Relaxed structures: SeO2

In SeO2, one Se atom in 8 (site 2 of 2) was replaced by Ti, Ag or Ir. All runs used one cell of 24 atoms, in which the atoms and the lattice relaxed.

Ti substituting for Se (site 2 of 2) in SeO2 (Pmc21), 1 in 8, relaxed in r2SCAN+rVV10:
24
Lattice="-4.9764 4.7311 -0.5 4.9764 4.7311 -0.5 0 -3.9512 -7.3214" pbc="T T T"
Se -0.119 4.548 -8.126
Se 0.119 -0.183 -7.626
O -3.809 1.123 -7.294
O -1.167 1.123 -7.294
O -0.484 4.39 -6.517
O 0.484 -0.341 -6.017
Se 2.488 3.927 -5.568
O 2.488 2.337 -5.395
Se -2.488 4.548 -5.191
O -2.488 3.007 -4.783
Se 0.312 5.894 -4.462
O 1.203 4.328 -4.329
Se -0.312 1.163 -3.962
O -1.171 5.222 -3.861
O -1.203 -0.403 -3.829
O 1.171 0.491 -3.361
O 0.958 6.553 -3.076
O -0.958 1.821 -2.576
Ti 2.488 5.977 -1.824
Se -2.488 5.341 -1.16
O 1.187 4.863 -0.969
O 3.79 4.863 -0.969
O 2.488 2.234 -0.7
O -2.488 2.612 -0.392

Ti substituting for Se (site 2 of 2) in SeO2 (Pmc21), 1 in 8, relaxed in rVV10:
24
Lattice="-5.0795 4.6181 -0.5614 5.0795 4.6181 -0.5614 0 -3.7755 -7.4506" pbc="T T T"
Se -0.269 4.323 -8.34
O 2.54 3.121 -8.234
Se 0.269 -0.295 -7.779
O -3.929 1.001 -7.529
O -1.15 1.001 -7.529
O -0.753 4.595 -6.733
O 0.753 -0.023 -6.172
Se 2.54 3.992 -5.792
O 2.54 2.39 -5.487
Se -2.54 4.548 -5.311
O -2.54 2.96 -4.937
O 1.202 4.414 -4.55
Se 0.28 6.016 -4.517
O -1.202 -0.204 -3.989
Se -0.28 1.397 -3.956
O -1.16 5.254 -3.868
O 1.16 0.636 -3.307
O 1.037 6.613 -3.104
O -1.037 1.994 -2.543
Ti 2.54 5.725 -1.967
O 1.161 4.457 -1.406
O 3.919 4.457 -1.406
Se -2.54 5.01 -1.265
O -2.54 6.675 -1.238

Ag substituting for Se (site 2 of 2) in SeO2 (Pmc21), 1 in 8, spin-polarized, relaxed in r2SCAN+rVV10:
24
Lattice="-5.0602 4.2538 -0.2247 5.1353 4.3366 0.2381 -0.4713 -4.2788 -8.4575" pbc="T T T"
O -4.344 1.02 -8.492
O 3.548 -0.34 -8.058
Ag 2.18 1.295 -8.058
Se 0.088 3.858 -7.934
O -1.533 -1.565 -7.633
O 0.509 0.013 -7.505
O 0.25 3.484 -6.35
O -2.348 1.717 -5.445
Se -2.465 3.328 -5.432
Se 2.445 3.444 -5
O 2.326 1.821 -4.822
O 1.128 -0.821 -4.203
O -1.344 -0.682 -4.081
Se -0.05 0.61 -4.146
Se -0.155 5.007 -4.072
O -1.366 3.668 -4.016
O 1.222 3.938 -3.723
O 0.032 0.995 -2.593
O -0.368 5.508 -2.531
Se -2.41 5.45 -1.443
O 2.437 2.766 -1.312
O 1.347 7.052 -0.443
Se -0.135 3.73 -0.166
O -1.243 5.194 -0.074

Ag substituting for Se (site 2 of 2) in SeO2 (Pmc21), 1 in 8, spin-polarized, relaxed in rVV10 (doubtful):
24
Lattice="-5.1902 4.2992 -0.23 5.2456 4.3559 0.2221 -0.4504 -4.2888 -8.7228" pbc="T T T"
O -1.83 0.963 -8.766
O 3.569 -0.243 -8.304
Se 0.022 4.08 -8.18
Ag 2.152 1.404 -8.138
O -1.555 -1.525 -7.774
O 0.481 0.077 -7.683
O 0.21 3.867 -6.528
O -2.062 1.656 -5.59
Se -2.37 3.28 -5.591
Se 2.459 3.437 -5.257
O 2.195 1.783 -5.234
O -3.963 3.223 -4.715
O -1.331 -0.928 -4.376
Se 0.015 0.436 -4.414
O -1.436 3.776 -4.052
Se -0.099 5.071 -4.096
O 1.301 3.944 -3.83
O 0.112 0.833 -2.838
O -0.292 5.492 -2.486
Se -2.459 5.564 -1.535
O 2.553 2.867 -1.425
O 1.275 7.164 -0.326
Se -0.193 3.788 -0.111
O 1.107 1.21 0.043

Ir substituting for Se (site 2 of 2) in SeO2 (Pmc21), 1 in 8, spin-polarized, relaxed in r2SCAN+rVV10:
24
Lattice="-5.2045 4.5267 -0.1723 5.2045 4.5267 -0.1723 0 -4.2461 -7.1884" pbc="T T T"
O -3.819 0.712 -7.133
O -1.386 0.712 -7.133
O 1.1 1.093 -6.957
O 4.104 1.093 -6.957
O -0.051 3.522 -6.124
O 0.051 -1.004 -5.952
Se -2.602 3.537 -4.847
Se 2.602 3.595 -4.653
O -2.602 1.948 -4.582
O 2.602 2.007 -4.298
Se -0.045 5.271 -3.856
Se 0.045 0.744 -3.684
O -1.293 3.983 -3.652
O 1.293 -0.543 -3.48
O 1.298 4.097 -3.501
O -1.298 -0.43 -3.329
O -0.164 5.867 -2.348
O 0.164 1.341 -2.176
O -2.602 2.611 -1.637
Se -2.602 5.593 -1.147
Ir 2.602 5.936 -0.614
O 2.602 2.63 -0.54
Se -0.035 8.448 -0.414
Se 0.035 3.922 -0.242

Ir substituting for Se (site 2 of 2) in SeO2 (Pmc21), 1 in 8, spin-polarized, relaxed in rVV10:
24
Lattice="-5.3281 4.5168 -0.2284 5.3281 4.5168 -0.2284 0 -4.1556 -7.3973" pbc="T T T"
O -3.901 0.699 -7.372
O -1.427 0.699 -7.372
O 1.128 1.322 -7.277
O 4.201 1.322 -7.277
O -0.193 3.666 -6.349
O 0.193 -0.851 -6.121
Se -2.664 3.554 -5.098
O -2.664 1.932 -4.879
Se 2.664 3.648 -4.833
O 2.664 2.019 -4.501
Se -0.09 5.315 -3.993
Se 0.09 0.798 -3.764
O -1.327 3.968 -3.83
O 1.327 -0.548 -3.602
O 1.319 4.129 -3.649
O -1.319 -0.388 -3.421
O -0.241 5.872 -2.437
O 0.241 1.355 -2.208
O -2.664 2.542 -1.871
Se -2.664 5.524 -1.233
Ir 2.664 5.984 -0.759
O 2.664 2.602 -0.563
Se -0.098 8.424 -0.494
Se 0.098 3.908 -0.266
